Relaxed structures: Cr2Tl

One point defect at a time was put into Cr2Tl: Cr vacancy; Tl-on-Cr antisite; Tl vacancy. The perfect cell has 27 atoms. Its lattice was held, and the atoms relaxed.

A neutral Tl-on-Cr antisite in Cr2Tl (I4/mmm), 27-atom cell, relaxed in PBEsol:
{"group": "I4mm", "cell": {"a": 9.098, "c": 9.548}, "sites": [["Cr", "2a", 0, 0, 0.9681], ["Cr", "8c", 0.1696, 0.1696, 0.8599], ["Cr", "8c", 0.1856, 0.1856, 0.4726], ["Cr", "8d", 0, 0.3378, 0.972], ["Cr", "8d", 0, 0.3385, 0.363], ["Tl", "2a", 0, 0, 0.3699], ["Tl", "2a", 0, 0, 0.6766], ["Tl", "8c", 0.1666, 0.1666, 0.1634], ["Tl", "8d", 0, 0.3312, 0.6656]]}

A neutral Tl vacancy in Cr2Tl (I4/mmm), 27-atom cell, relaxed in PBEsol:
{"group": "I4/mmm", "cell": {"a": 9.098, "c": 9.548}, "sites": [["Cr", "4e", 0, 0, 0.3079], ["Cr", "16m", 0.1653, 0.1653, 0.2009], ["Cr", "16n", 0, 0.3362, 0.3057], ["Tl", "8h", 0.1683, 0.1683, 0.5], ["Tl", "8i", 0, 0.3121, 0]]}
